Relaxed structures from a DFT study of Na on Pb's site in Pb2ZrTiO6 (R3m)

They can include metastable forms and reference structures, such as a clean host or a free molecule. Learned potentials proposed many of the starting structures, and made any amorphous part.

A periodic cell (NaO36Pb11Ti6Zr6, charge -1), relaxed in r2SCAN:
60
Lattice="5.7339 -6.621 -4.7477 -2.867 8.2762 -4.7477 5.7339 6.621 4.7477" pbc="T T T"
Na 2.871 1.671 -9.466
O 4.23 2.461 -7.538
Ti 2.869 1.647 -6.29
O 5.716 -1.652 -5.323
O 4.3 0.832 -5.291
O 2.859 3.317 -5.301
O 1.426 5.782 -5.312
O 4.315 5.775 -5.313
O 7.164 5.78 -5.321
Pb 5.732 3.314 -4.789
Zr 5.731 -0.011 -3.868
Zr 2.867 4.964 -3.871
Zr 8.596 5.016 -3.875
O 4.199 -0.871 -2.865
O 7.249 -0.889 -2.87
O 5.731 1.747 -2.864
O 1.348 4.085 -2.858
O 4.378 4.073 -2.864
O 7.09 4.074 -2.878
O 2.88 6.723 -2.873
O 1.514 9.046 -2.874
O 4.221 9.056 -2.873
O 8.619 6.696 -2.801
O 7.226 9.05 -2.805
Pb 5.775 -3.366 -2.427
Pb 2.886 1.658 -2.438
Pb 8.603 1.707 -2.443
Pb -0.054 6.627 -2.428
Pb 5.756 6.672 -2.431
Ti 2.868 -1.659 -1.502
Ti 8.615 -1.645 -1.504
Ti 0.005 3.295 -1.504
Ti 5.735 3.31 -1.503
Ti 2.858 8.277 -1.505
O 2.865 0.002 -0.579
O 8.582 0.005 -0.581
O 1.434 2.491 -0.566
O 4.305 2.482 -0.563
O 7.162 2.485 -0.566
O 10.026 2.49 -0.566
O 5.734 4.974 -0.575
O 1.431 7.445 -0.564
O 4.297 7.45 -0.567
O 2.865 9.928 -0.576
O 4.316 12.379 -0.568
O 7.165 7.445 -0.539
Pb 5.747 0.018 -0.021
Pb 2.867 4.938 -0.028
Pb 8.602 4.966 -0.041
Pb 5.732 9.941 -0.037
Zr 2.829 1.619 0.875
Zr 8.65 1.631 0.876
Zr 5.735 6.619 0.879
O 2.852 3.401 1.862
O 8.592 3.408 1.863
O 4.216 5.73 1.882
O 7.23 5.723 1.893
O 5.721 8.371 1.892
O 4.375 10.698 1.87
Pb 5.762 3.312 2.306

A periodic cell (NaO36Pb11Ti6Zr6, charge +1), relaxed in r2SCAN:
60
Lattice="5.7339 -6.621 -4.7477 -2.867 8.2762 -4.7477 5.7339 6.621 4.7477" pbc="T T T"
O 3.061 0.213 -7.562
Ti 2.729 1.561 -6.196
O 4.474 1.004 -5.403
O 3.144 3.34 -5.42
O 5.727 -1.641 -5.31
O 1.443 5.77 -5.266
O 7.228 5.875 -5.27
O 4.333 5.897 -5.201
O 1.581 0.837 -5.046
Pb 5.652 3.257 -4.831
Pb 3.049 8.086 -4.833
Zr 5.713 -0.01 -3.893
Zr 2.794 4.844 -3.889
Zr 8.547 5.085 -3.843
O 4.123 -0.802 -2.889
O 5.707 1.765 -2.854
O 4.446 4.159 -2.88
O 2.964 6.641 -2.851
O 4.204 9.06 -2.859
O 7.197 -0.879 -2.817
O 7.144 4.135 -2.772
O 1.431 3.945 -2.737
O 1.417 8.955 -2.687
O 7.288 9.093 -2.687
Pb 5.798 -3.333 -2.523
Pb 2.954 1.507 -2.467
Pb 5.451 6.442 -2.531
Pb 8.56 1.556 -2.437
Pb -0.015 6.574 -2.442
Ti -0.152 3.33 -1.587
Ti 8.631 -1.707 -1.492
Ti 5.818 3.319 -1.498
Ti 2.858 8.303 -1.464
Ti 2.9 -1.649 -1.434
O 4.309 2.531 -0.556
O 4.369 7.456 -0.572
O 2.989 -0.011 -0.53
O 8.6 0.024 -0.549
O 1.407 2.426 -0.468
O 7.176 2.509 -0.512
O 10.01 2.551 -0.5
O 5.741 4.97 -0.525
O 1.577 7.352 -0.457
O 2.991 9.909 -0.468
O 4.358 12.356 -0.507
Pb 2.8 5.044 -0.068
Pb 5.508 9.876 -0.12
Pb 8.549 4.841 -0.026
O 1.016 1.52 0.661
Zr 3.124 1.694 0.812
Zr 8.685 1.578 0.92
Zr 5.699 6.604 0.909
O 8.533 3.396 1.895
O 4.142 5.746 1.879
O 5.568 8.365 1.925
O 4.418 10.8 1.906
O 2.782 3.338 1.987
O 7.133 5.693 2.016
Pb 5.956 3.399 2.312
Na 5.51 6.45 4.516

A periodic cell (NaO36Pb11Ti6Zr6, charge +3), relaxed in r2SCAN:
60
Lattice="5.7339 -6.621 -4.7477 -2.867 8.2762 -4.7477 5.7339 6.621 4.7477" pbc="T T T"
O 3.218 0.139 -7.542
Ti 2.718 1.528 -6.242
O 2.883 3.425 -5.588
O 5.441 -1.629 -5.364
O 4.447 1.111 -5.348
O 4.37 5.697 -5.3
O 1.568 5.986 -5.299
O 7.279 6.005 -5.225
Pb 5.672 3.298 -4.832
Zr 5.65 0.017 -3.922
Zr 8.575 5.046 -3.876
O 6.603 -4.591 -3.756
Zr 2.823 4.914 -3.822
O 3.502 -3.268 -2.891
O 6.871 -1.381 -2.903
O 4.344 3.938 -2.937
O 4.046 -0.599 -2.817
O 5.879 1.705 -2.797
O 7.089 4.219 -2.757
O 3.09 6.667 -2.811
O 7.241 8.788 -2.834
O 4.249 9.21 -2.801
O 1.404 4.069 -2.686
O 1.432 8.9 -2.736
Pb 2.988 1.648 -2.544
Pb 8.641 1.587 -2.538
Pb -0.06 6.537 -2.477
Pb 5.563 6.511 -2.468
Pb 5.644 -3.1 -2.262
Ti -0.158 3.31 -1.63
Ti 8.704 -1.74 -1.487
Ti 5.849 3.306 -1.489
Ti 2.784 -1.529 -1.428
Ti 2.849 8.253 -1.441
O 10.023 2.357 -0.652
O 8.385 -0.007 -0.608
O 4.302 2.372 -0.574
O 5.533 4.96 -0.551
O 4.456 12.216 -0.552
O 4.418 7.582 -0.513
O 2.834 9.913 -0.5
O 2.574 -0.004 -0.416
O 7.175 2.641 -0.388
O 1.604 7.267 -0.418
O 7.303 7.34 -0.386
O 1.351 2.671 -0.24
Pb 5.529 9.833 -0.216
Pb 5.936 -0.068 -0.067
Pb 8.645 4.829 -0.066
Pb 2.825 4.969 -0.092
Zr 8.757 1.518 0.848
Zr 3.079 1.692 0.852
Zr 5.72 6.56 0.937
O 4.366 10.608 1.822
O 3.981 5.92 1.858
O 3.182 3.358 1.992
O 7.131 5.47 1.959
O 5.831 8.293 1.973
Pb 5.846 3.187 2.25
Na 5.769 6.599 4.607

A periodic cell (NaO36Pb11Ti6Zr6, charge +2, atomic moments summing to 0.9 μB), relaxed in r2SCAN:
60
Lattice="5.7339 -6.621 -4.7477 -2.867 8.2762 -4.7477 5.7339 6.621 4.7477" pbc="T T T"
O 3.111 0.184 -7.571
Ti 2.731 1.552 -6.2
O 4.483 1.023 -5.423
O 3.079 3.342 -5.408
O 5.619 -1.653 -5.314
O 1.478 5.815 -5.309
O 4.314 5.848 -5.246
O 7.221 5.916 -5.245
O 1.577 0.807 -5.063
Pb 5.611 3.275 -4.838
O 6.65 -4.907 -4.053
Zr 5.713 -0.009 -3.918
Zr 2.786 4.871 -3.852
Zr 8.533 5.051 -3.878
O 4.095 -0.751 -2.871
O 4.413 4.142 -2.877
O 4.218 9.122 -2.853
O 7.098 -1.011 -2.834
O 5.659 1.749 -2.846
O 7.132 4.136 -2.764
O 3 6.668 -2.833
O 1.419 3.989 -2.692
O 1.42 8.952 -2.67
O 7.296 9.015 -2.721
Pb 3.033 1.515 -2.51
Pb 8.623 1.561 -2.471
Pb 5.479 6.441 -2.517
Pb -0.112 6.544 -2.494
Pb 5.818 -3.173 -2.359
Ti -0.169 3.345 -1.649
Ti 8.676 -1.725 -1.511
Ti 5.832 3.313 -1.503
Ti 2.848 8.254 -1.469
Ti 2.839 -1.619 -1.436
O 8.52 0.014 -0.566
O 9.968 2.521 -0.566
O 4.401 7.491 -0.57
O 2.812 -0.005 -0.462
O 4.302 2.488 -0.545
O 7.143 2.515 -0.491
O 5.675 4.967 -0.522
O 2.98 9.911 -0.491
O 4.366 12.336 -0.513
O 1.368 2.478 -0.419
O 1.604 7.325 -0.421
Pb 5.495 9.808 -0.184
Pb 6 -0.141 -0.103
Pb 2.825 5.035 -0.078
Pb 8.603 4.806 -0.047
Zr 3.139 1.679 0.836
Zr 8.745 1.566 0.895
Zr 5.727 6.571 0.918
O 8.577 3.388 1.885
O 4.076 5.812 1.872
O 5.596 8.354 1.933
O 4.4 10.774 1.87
O 2.847 3.32 2.004
O 7.116 5.676 2.048
Pb 6.038 3.235 2.237
Na 5.679 6.395 4.503

A periodic cell (NaO36Pb11Ti6Zr6, charge -1), relaxed in r2SCAN:
60
Lattice="5.7339 -6.621 -4.7477 -2.867 8.2762 -4.7477 5.7339 6.621 4.7477" pbc="T T T"
O 4.226 2.457 -7.593
Ti 2.879 1.642 -6.244
O 5.693 -1.648 -5.32
O 4.297 0.826 -5.305
O 2.879 3.304 -5.298
O 1.45 5.774 -5.324
O 4.316 5.786 -5.296
O 7.176 5.791 -5.329
Pb 2.913 -1.687 -4.779
Pb 5.742 3.299 -4.77
Zr 5.744 -0.009 -3.863
Zr 2.867 4.935 -3.863
Zr 8.6 4.978 -3.887
O 4.203 -0.853 -2.858
O 7.241 -0.912 -2.862
O 5.689 1.757 -2.871
O 1.317 4.116 -2.855
O 7.097 4.079 -2.88
O 2.863 6.708 -2.875
O 8.626 6.729 -2.873
O 1.522 9.041 -2.858
O 4.226 9.035 -2.869
O 7.269 9.058 -2.864
O 4.397 4.115 -2.85
Pb 5.76 -3.347 -2.439
Na 3.077 1.527 -2.439
Pb 8.688 1.752 -2.445
Pb 0.013 6.615 -2.442
Pb 5.706 6.574 -2.428
Ti 8.599 -1.653 -1.507
Ti 2.885 -1.628 -1.494
Ti 0.08 3.285 -1.503
Ti 5.712 3.271 -1.498
Ti 2.866 8.28 -1.506
O 8.614 -0.005 -0.579
O 7.184 2.48 -0.579
O 10.042 2.474 -0.572
O 5.731 4.973 -0.575
O 1.431 7.444 -0.562
O 4.296 7.435 -0.57
O 7.178 7.444 -0.559
O 2.869 9.924 -0.574
O 4.322 12.37 -0.579
O 2.864 -0.056 -0.494
O 1.406 2.49 -0.509
O 4.352 2.502 -0.492
Pb 0.039 0.035 -0.022
Pb 5.742 -0.023 -0.027
Pb 2.915 4.958 -0.021
Pb 5.707 9.954 -0.032
Zr 2.89 1.647 0.834
Zr 8.61 1.641 0.869
Zr 5.774 6.626 0.88
O 2.882 3.398 1.883
O 8.635 3.396 1.859
O 4.236 5.725 1.869
O 7.24 5.705 1.898
O 5.703 8.379 1.88
O 4.346 10.68 1.869
Pb 5.736 3.358 2.286

A periodic cell (NaO36Pb11Ti6Zr6, charge +1), relaxed in r2SCAN:
60
Lattice="5.7339 -6.621 -4.7477 -2.867 8.2762 -4.7477 5.7339 6.621 4.7477" pbc="T T T"
O 4.248 2.501 -7.595
Ti 2.928 1.698 -6.232
O 5.67 -1.598 -5.259
O 4.306 0.858 -5.309
O 2.91 3.368 -5.345
O 7.229 5.851 -5.309
O 1.377 5.888 -5.225
O 4.435 5.847 -5.145
Pb 5.99 3.18 -5.037
Pb 3.044 -1.65 -4.774
Zr 2.851 5.094 -4.161
Zr 8.647 4.928 -3.872
Zr 5.759 0.018 -3.825
O 4.17 -0.783 -2.859
O 5.567 1.92 -2.9
O -1.213 4.188 -2.892
O 6.928 4.239 -2.896
O 8.573 6.73 -2.871
O 1.521 9.057 -2.869
O 7.319 9.122 -2.852
O 1.399 4.129 -2.817
O 2.92 6.698 -2.809
O 4.226 9.11 -2.83
Pb 5.934 -3.541 -2.744
O 7.224 -0.704 -2.692
Na 3.076 1.446 -2.54
Pb 8.752 1.353 -2.549
O 2.824 3.747 -2.545
Pb 5.971 6.594 -2.538
Pb -0.006 6.607 -2.426
Ti 8.668 -1.696 -1.526
Ti 2.868 -1.599 -1.524
Ti 5.865 3.22 -1.482
Ti -0.032 3.258 -1.463
Ti 2.926 8.207 -1.546
O 5.554 5.016 -0.689
O 2.8 0.019 -0.555
O 7.173 7.511 -0.554
O 4.275 12.45 -0.562
O 8.705 0.032 -0.533
O 7.15 2.457 -0.515
O 4.328 2.606 -0.513
O 10.01 2.587 -0.507
O 1.4 7.57 -0.517
O 4.298 7.593 -0.463
O 2.808 9.963 -0.547
O 1.328 2.592 -0.385
Pb 3.003 4.82 -0.213
Pb 5.833 0.048 -0.054
Pb 5.685 9.792 -0.119
Zr 2.943 1.631 0.758
Zr 5.802 6.597 0.831
Zr 8.663 1.65 0.885
O 2.802 3.427 1.919
O 8.61 3.425 1.885
O 7.212 5.692 1.882
O 4.211 5.831 1.889
O 5.697 8.375 1.916
Pb 5.874 3.291 2.297
Pb 5.807 6.517 4.625

A periodic cell (NaO36Pb11Ti6Zr6, charge +3), relaxed in r2SCAN:
60
Lattice="5.7339 -6.621 -4.7477 -2.867 8.2762 -4.7477 5.7339 6.621 4.7477" pbc="T T T"
O 4.128 2.557 -7.612
O 3.058 0.089 -7.524
Ti 2.927 1.582 -6.193
O 2.637 3.312 -5.334
O 5.703 -1.831 -5.165
O 4.369 5.738 -5.239
O 1.392 5.97 -5.163
O -1.402 6.178 -5.232
O 7.337 6.288 -5.176
O 4.308 0.955 -5.134
Pb 0.18 3.254 -4.851
Pb 5.807 3.194 -4.763
Pb 8.542 8.166 -4.589
Zr 2.897 4.911 -3.855
Zr 8.671 4.954 -3.907
Zr 5.639 -0.099 -3.847
O 0.216 1.822 -2.96
O 7.183 8.801 -2.971
O 7.24 -0.957 -2.851
O 7.091 4.247 -2.916
O 1.426 8.809 -2.863
O 3.11 -3.324 -2.764
O 5.99 1.71 -2.836
O 4.314 3.85 -2.834
O 1.276 4.217 -2.813
O 2.959 6.616 -2.779
O 4.2 9.059 -2.845
Na 2.958 1.656 -2.673
O 4.149 -0.601 -2.562
Pb 8.435 1.62 -2.566
Pb 5.85 -3.481 -2.518
Pb 0.216 6.543 -2.529
Pb 5.701 6.604 -2.529
Ti 2.961 -1.833 -1.712
Ti -0.082 3.284 -1.592
Ti 8.52 -1.591 -1.522
Ti 5.63 3.245 -1.511
Ti 2.904 8.333 -1.523
O 1.754 0.934 -0.782
O 8.345 0.045 -0.601
O 1.586 2.371 -0.599
O 7.356 2.672 -0.576
O 5.727 4.921 -0.589
O 7.195 7.37 -0.592
O 2.773 9.979 -0.566
O 10.373 2.028 -0.507
O 1.5 7.321 -0.512
O 4.292 7.453 -0.528
O 4.464 2.296 -0.437
Pb 8.281 4.941 -0.388
Pb 2.878 5.269 -0.19
Pb 5.74 -0.14 -0.138
Zr 8.544 1.602 0.801
Zr 5.762 6.684 0.886
Zr 2.999 1.744 0.984
O 7.228 5.542 1.76
O 4.244 5.76 1.886
O 4.275 10.598 2.04
O 3.005 3.342 2.098
Pb 5.679 3.663 2.225

A periodic cell (NaO36Pb11Ti6Zr6, charge +2, atomic moments summing to 0.9 μB), relaxed in r2SCAN:
60
Lattice="5.7339 -6.621 -4.7477 -2.867 8.2762 -4.7477 5.7339 6.621 4.7477" pbc="T T T"
O 3.026 0.12 -7.629
O 4.266 2.584 -7.565
Ti 2.898 1.713 -6.22
O 5.684 -1.623 -5.279
O 4.396 0.899 -5.345
O 1.376 5.87 -5.253
O 7.226 5.859 -5.306
O 3.019 3.308 -5.198
O 4.405 5.835 -5.219
Pb 5.804 3.048 -5.108
Pb 2.965 -1.625 -4.778
Zr 2.834 5.118 -4.193
Zr 5.756 -0.009 -3.871
Zr 8.537 4.931 -3.867
O 4.147 -0.788 -2.893
O 5.539 1.901 -2.895
O -1.234 4.214 -2.903
O 4.25 9.102 -2.873
Pb 6.084 -3.451 -2.8
O 1.422 4.112 -2.79
O 6.936 4.215 -2.831
O 3.017 6.67 -2.807
O 1.529 9.096 -2.768
O 7.297 9.075 -2.765
O 7.177 -0.743 -2.689
Pb 8.717 1.414 -2.58
Na 3.095 1.452 -2.509
Pb -0.213 6.504 -2.536
Pb 5.785 6.679 -2.458
O 2.761 3.824 -2.415
Ti 2.862 8.188 -1.58
Ti 8.703 -1.661 -1.513
Ti 2.86 -1.616 -1.541
Ti 5.868 3.211 -1.499
Ti -0.056 3.233 -1.443
O 5.485 5.013 -0.67
O 4.29 12.462 -0.566
O 2.759 0.006 -0.53
O 8.587 0.025 -0.534
O 7.133 2.44 -0.512
O 9.975 2.55 -0.527
O 4.289 2.62 -0.527
O 7.263 7.404 -0.536
O 4.388 7.599 -0.546
O 2.99 9.978 -0.539
O 1.301 2.562 -0.38
O 1.501 7.578 -0.431
Pb 6.047 0.038 -0.17
Pb 5.469 9.859 -0.191
Pb 0.195 -0.098 -0.114
Pb 3.117 4.806 -0.121
Zr 3.002 1.591 0.752
Zr 5.814 6.665 0.846
Zr 8.717 1.656 0.914
O 8.553 3.425 1.894
O 2.808 3.468 1.862
O 7.198 5.719 1.889
O 4.168 5.864 1.863
O 5.68 8.397 1.925
Pb 5.913 3.244 2.269

A periodic cell (NaO36Pb11Ti6Zr6, charge +3), relaxed in r2SCAN:
60
Lattice="5.7339 -6.621 -4.7477 -2.867 8.2762 -4.7477 5.7339 6.621 4.7477" pbc="T T T"
O 4.14 2.692 -7.557
O 3.076 0.09 -7.42
Ti 2.799 1.737 -6.284
O 4.756 5.239 -5.353
O 7.475 6.118 -5.39
O 5.456 -1.621 -5.286
O 2.609 3.377 -5.29
O 1.524 6.048 -5.266
O 4.583 1.366 -5.233
Pb 5.706 3.283 -4.679
Zr 2.817 4.953 -3.899
Zr 5.791 -0.093 -3.849
Zr 8.609 5.112 -3.833
O 6.038 1.772 -2.961
O 4.291 3.843 -2.968
O 6.924 4.304 -2.979
O 1.362 8.68 -2.973
O 3.174 -3.174 -2.885
O 4.014 -0.622 -2.902
O 3.245 6.786 -2.932
O 0.176 1.702 -2.77
O 1.305 4.28 -2.791
O 3.9 9.703 -2.808
O 7.139 -1.166 -2.75
O 7.078 8.932 -2.71
Pb 5.805 -3.429 -2.556
Pb 2.885 1.645 -2.621
Pb 8.661 1.801 -2.553
Pb -0.067 6.613 -2.464
Pb 5.721 6.606 -2.53
Pb 2.839 11.607 -2.282
Ti 2.761 8.173 -1.562
Ti 2.925 -1.689 -1.522
Ti 8.709 -1.539 -1.486
Ti 0.018 3.276 -1.463
Ti 5.732 3.294 -1.499
O 4.41 2.254 -0.674
O 2.538 -0.052 -0.637
O 7.248 2.648 -0.591
O 5.473 4.971 -0.633
O 1.581 7.179 -0.576
O 4.352 7.726 -0.568
O 2.165 9.939 -0.636
O 4.391 12.041 -0.635
O 10.112 2.32 -0.528
O 1.475 2.732 -0.422
O 7.371 7.331 -0.364
O 8.368 -0.146 -0.35
Pb 5.728 0.093 -0.145
Pb 2.948 4.848 -0.114
Pb 8.566 4.948 -0.134
Pb 5.736 9.919 -0.115
Zr 2.834 1.517 0.785
Zr 8.652 1.712 0.87
Zr 5.684 6.64 0.853
O 3.606 3.308 1.765
O 6.831 5.191 1.842
O 4.236 10.533 1.848
O 4.028 6.014 1.898
Na 5.731 6.709 4.565

A periodic cell (NaO36Pb11Ti6Zr6, charge +3), relaxed in HSE06:
60
Lattice="5.7339 -6.621 -4.7477 -2.867 8.2762 -4.7477 5.7339 6.621 4.7477" pbc="T T T"
O 3.191 0.113 -7.525
Ti 2.698 1.517 -6.236
O 2.887 3.427 -5.629
O 5.437 -1.626 -5.399
O 4.416 1.091 -5.348
O 4.382 5.7 -5.315
O 1.577 5.989 -5.322
O 7.268 5.967 -5.223
Pb 5.657 3.291 -4.789
Pb 3.083 8.229 -4.774
Zr 5.626 0.018 -3.917
Zr 8.565 5.036 -3.854
O 6.642 -4.561 -3.758
Zr 2.809 4.929 -3.825
O 4.33 3.956 -2.951
O 3.558 -3.296 -2.926
O 6.809 -1.409 -2.931
O 7.247 8.762 -2.857
O 4.019 -0.591 -2.846
O 5.847 1.701 -2.814
O 7.088 4.195 -2.78
O 3.075 6.668 -2.82
O 4.277 9.204 -2.827
O 1.384 4.064 -2.738
O 1.459 8.937 -2.745
Pb 8.633 1.583 -2.506
Pb 3.002 1.666 -2.524
Pb 2.994 11.451 -2.464
Pb -0.078 6.542 -2.448
Pb 5.536 6.507 -2.431
Pb 5.653 -3.113 -2.25
Ti -0.171 3.322 -1.633
Ti 8.726 -1.753 -1.459
Ti 5.858 3.311 -1.474
Ti 2.788 -1.507 -1.406
Ti 2.836 8.25 -1.417
O 10.026 2.371 -0.681
O 8.411 -0.02 -0.612
O 4.307 2.4 -0.572
O 5.562 4.951 -0.557
O 4.461 12.241 -0.555
O 4.392 7.559 -0.519
O 2.862 9.902 -0.511
O 2.612 -0.001 -0.427
O 7.169 2.625 -0.431
O 1.587 7.292 -0.427
O 7.283 7.364 -0.399
O 1.351 2.668 -0.239
Pb 5.534 9.834 -0.177
Pb 2.826 4.973 -0.056
Pb 8.642 4.823 -0.022
Zr 8.784 1.505 0.853
Zr 3.098 1.72 0.857
Zr 5.714 6.559 0.952
O 4.362 10.608 1.813
O 3.99 5.91 1.864
O 3.195 3.381 1.977
O 7.139 5.486 1.963
O 5.807 8.29 1.951
Na 5.794 6.596 4.628

A periodic cell (NaO36Pb11Ti6Zr6, charge +1), relaxed in HSE06:
60
Lattice="5.7339 -6.621 -4.7477 -2.867 8.2762 -4.7477 5.7339 6.621 4.7477" pbc="T T T"
O 3.031 0.19 -7.552
Ti 2.711 1.554 -6.186
O 4.444 0.988 -5.405
O 3.106 3.331 -5.416
O 5.711 -1.642 -5.326
O 1.436 5.775 -5.273
O 7.218 5.871 -5.267
O 4.338 5.893 -5.243
Pb 5.636 3.256 -4.789
Pb 3.054 8.086 -4.782
Zr 5.714 -0.005 -3.887
Zr 2.789 4.844 -3.875
Zr 8.538 5.082 -3.834
O 4.14 -0.812 -2.894
O 5.701 1.76 -2.869
O 4.436 4.155 -2.896
O 2.962 6.638 -2.865
O 4.224 9.055 -2.869
O 7.207 -0.865 -2.848
O 1.414 3.961 -2.758
O 7.135 4.13 -2.799
O 1.444 8.966 -2.718
O 7.285 9.082 -2.703
Pb 5.816 -3.339 -2.482
Pb 2.956 1.5 -2.456
Pb 5.428 6.439 -2.499
Pb 8.559 1.556 -2.416
Pb -0.036 6.579 -2.405
Ti -0.166 3.338 -1.586
Ti 8.642 -1.71 -1.475
Ti 5.827 3.325 -1.49
Ti 2.853 8.305 -1.453
Ti 2.906 -1.645 -1.416
O 2.997 -0.014 -0.554
O 8.615 0.022 -0.561
O 4.322 2.524 -0.572
O 4.347 7.449 -0.57
O 1.409 2.431 -0.46
O 7.167 2.509 -0.543
O 10.016 2.555 -0.52
O 5.737 4.964 -0.541
O 1.556 7.377 -0.485
O 2.989 9.904 -0.493
O 4.353 12.377 -0.517
O 7.287 7.462 -0.334
Pb 5.51 9.868 -0.077
Pb 8.562 4.842 0.017
Pb 2.812 5.056 -0.021
O 1.05 1.544 0.64
Zr 3.139 1.713 0.815
Zr 8.69 1.567 0.926
Zr 5.699 6.602 0.92
O 8.545 3.385 1.884
O 4.157 5.745 1.88
O 5.586 8.362 1.917
O 4.407 10.789 1.898
O 2.815 3.354 1.969
O 7.149 5.702 1.99
Pb 5.974 3.393 2.334
Na 5.534 6.447 4.545

A periodic cell (NaO36Pb11Ti6Zr6, charge -1), relaxed in HSE06:
60
Lattice="5.7339 -6.621 -4.7477 -2.867 8.2762 -4.7477 5.7339 6.621 4.7477" pbc="T T T"
Na 2.872 1.67 -9.438
O 4.232 2.454 -7.556
Pb 2.91 4.908 -7.146
Ti 2.872 1.652 -6.279
O 5.714 -1.663 -5.337
O 4.295 0.83 -5.308
O 2.86 3.311 -5.315
O 1.417 5.794 -5.323
O 4.319 5.781 -5.328
O 7.168 5.798 -5.33
Pb 5.734 3.317 -4.754
Pb -0.005 3.323 -4.75
Zr 5.736 -0.009 -3.864
Zr 2.865 4.964 -3.868
Zr 8.597 5.023 -3.865
O 4.2 -0.869 -2.884
O 7.247 -0.891 -2.884
O 5.728 1.743 -2.88
O 1.346 4.083 -2.878
O 4.373 4.074 -2.882
O 7.089 4.076 -2.895
O 2.878 6.719 -2.89
O 1.513 9.043 -2.895
O 4.222 9.052 -2.897
O 8.616 6.692 -2.81
O 7.223 9.046 -2.817
Pb 2.887 1.661 -2.407
Pb 8.606 1.708 -2.408
Pb -0.051 6.634 -2.401
Pb 5.766 6.676 -2.396
Ti 2.865 -1.655 -1.485
Ti 8.622 -1.641 -1.483
Ti 0.005 3.29 -1.486
Ti 5.734 3.311 -1.488
Ti 2.86 8.278 -1.489
O 2.852 -0.006 -0.59
O 8.595 -0.006 -0.587
O 1.422 2.488 -0.578
O 4.306 2.484 -0.581
O 7.155 2.49 -0.584
O 10.035 2.484 -0.581
O 5.73 4.961 -0.584
O 1.437 7.449 -0.58
O 7.173 7.448 -0.554
O 4.293 7.457 -0.581
O 2.862 9.921 -0.592
O 4.311 12.397 -0.583
Pb 5.749 0.021 0.01
Pb 2.868 4.938 0.013
Pb 8.599 4.959 0.001
Zr 2.82 1.615 0.887
Zr 8.662 1.631 0.885
Zr 5.737 6.621 0.88
O 2.853 3.399 1.848
O 8.592 3.404 1.854
O 4.22 5.732 1.866
O 7.224 5.727 1.88
O 5.723 8.363 1.88
O 4.37 10.699 1.855
Pb 5.764 3.313 2.336

A periodic cell (NaO36Pb11Ti6Zr6, net moment 1 μB), relaxed in HSE06:
60
Lattice="5.7339 -6.621 -4.7477 -2.867 8.2762 -4.7477 5.7339 6.621 4.7477" pbc="T T T"
O 4.211 2.442 -7.533
Ti 2.976 1.619 -6.256
O 5.739 -1.682 -5.308
O 4.26 0.781 -5.271
O 2.761 3.291 -5.346
O 1.411 5.814 -5.308
O 4.309 5.764 -5.321
O 7.155 5.756 -5.344
Pb 2.944 -1.568 -4.761
Pb 0.022 3.326 -4.759
Pb 5.84 3.34 -4.785
Pb 2.795 8.24 -4.74
Zr 5.799 0.005 -3.855
Zr 2.895 4.925 -3.897
Zr 8.614 5.075 -3.868
O 4.222 -0.867 -2.882
O 5.721 1.75 -2.888
O 4.351 4.035 -2.874
O 1.308 4.113 -2.883
O 7.065 4.125 -2.902
O 2.787 6.671 -2.88
O 8.458 6.789 -2.868
O 1.478 9.002 -2.894
O 4.182 9.04 -2.896
O 7.254 -0.914 -2.838
O 7.172 9.051 -2.777
Pb 8.754 1.823 -2.511
Pb 5.814 -3.266 -2.426
Pb 2.979 1.633 -2.422
Pb 0.219 6.561 -2.436
Pb 5.828 6.644 -2.394
Ti 2.856 -1.669 -1.482
Ti 8.628 -1.596 -1.473
Ti 0.035 3.282 -1.463
Ti 5.711 3.321 -1.516
Ti 2.907 8.305 -1.489
O 2.849 -0.016 -0.591
O 1.411 2.46 -0.564
O 4.307 2.46 -0.591
O 7.153 2.496 -0.589
O 10.035 2.47 -0.579
O 5.672 4.946 -0.589
O 1.429 7.438 -0.577
O 4.274 7.467 -0.55
O 2.812 9.908 -0.562
O 4.297 12.397 -0.568
O 8.661 -0.035 -0.512
O 7.168 7.389 -0.538
Na 0.04 0.093 -0.068
Pb 2.933 4.915 0.012
Zr 8.489 1.715 0.769
Zr 2.806 1.597 0.893
Zr 5.774 6.621 0.873
O 2.868 3.375 1.842
O 8.642 3.35 1.89
O 4.242 5.711 1.887
O 7.23 5.672 1.874
O 5.687 8.36 1.881
O 4.304 10.678 1.874
Pb 5.677 3.378 2.317

A periodic cell (NaO36Pb11Ti6Zr6, charge +2, net moment 1 μB), relaxed in HSE06:
60
Lattice="5.7339 -6.621 -4.7477 -2.867 8.2762 -4.7477 5.7339 6.621 4.7477" pbc="T T T"
O 3.067 0.161 -7.558
Ti 2.706 1.554 -6.178
O 4.437 1.005 -5.407
O 5.625 -1.654 -5.325
O 3.032 3.315 -5.344
O 1.443 5.815 -5.285
O 4.299 5.86 -5.276
O 7.168 5.87 -5.254
Pb 5.566 3.275 -4.802
Pb 3.154 8.122 -4.79
Zr 5.749 -0.019 -3.916
Zr 8.496 5.064 -3.873
Zr 2.754 4.867 -3.829
O 7.176 -0.916 -2.855
O 4.14 -0.757 -2.862
O 5.642 1.756 -2.874
O 4.401 4.154 -2.886
O 4.263 9.111 -2.858
O 7.107 4.125 -2.793
O 3.013 6.672 -2.842
O 1.363 4.017 -2.709
O 1.499 8.985 -2.712
O 7.329 9.044 -2.725
Pb 3.137 1.495 -2.537
Pb 5.454 6.438 -2.481
Pb -0.145 6.561 -2.46
Pb 8.598 1.518 -2.431
Pb 5.702 -3.182 -2.334
Ti -0.23 3.387 -1.688
Ti 8.642 -1.745 -1.503
Ti 5.862 3.33 -1.493
Ti 2.839 -1.601 -1.39
Ti 2.85 8.26 -1.446
O 8.557 0.001 -0.558
O 4.331 2.493 -0.572
O 9.978 2.538 -0.572
O 2.86 0.004 -0.472
O 7.154 2.517 -0.519
O 5.696 4.956 -0.518
O 1.58 7.369 -0.464
O 4.376 7.473 -0.549
O 3.008 9.911 -0.507
O 4.342 12.385 -0.512
O 1.345 2.417 -0.435
O 7.273 7.438 -0.345
Pb 5.502 9.785 -0.158
Pb 8.601 4.824 0.017
Pb 2.877 5.062 -0.009
O 0.99 1.627 0.546
Zr 3.219 1.695 0.826
Zr 8.767 1.558 0.902
Zr 5.74 6.581 0.945
O 2.834 3.337 1.932
O 8.566 3.379 1.889
O 4.125 5.79 1.89
O 5.592 8.366 1.928
O 4.367 10.782 1.861
O 7.164 5.704 2.03
Pb 6.075 3.221 2.267
Na 5.607 6.316 4.451
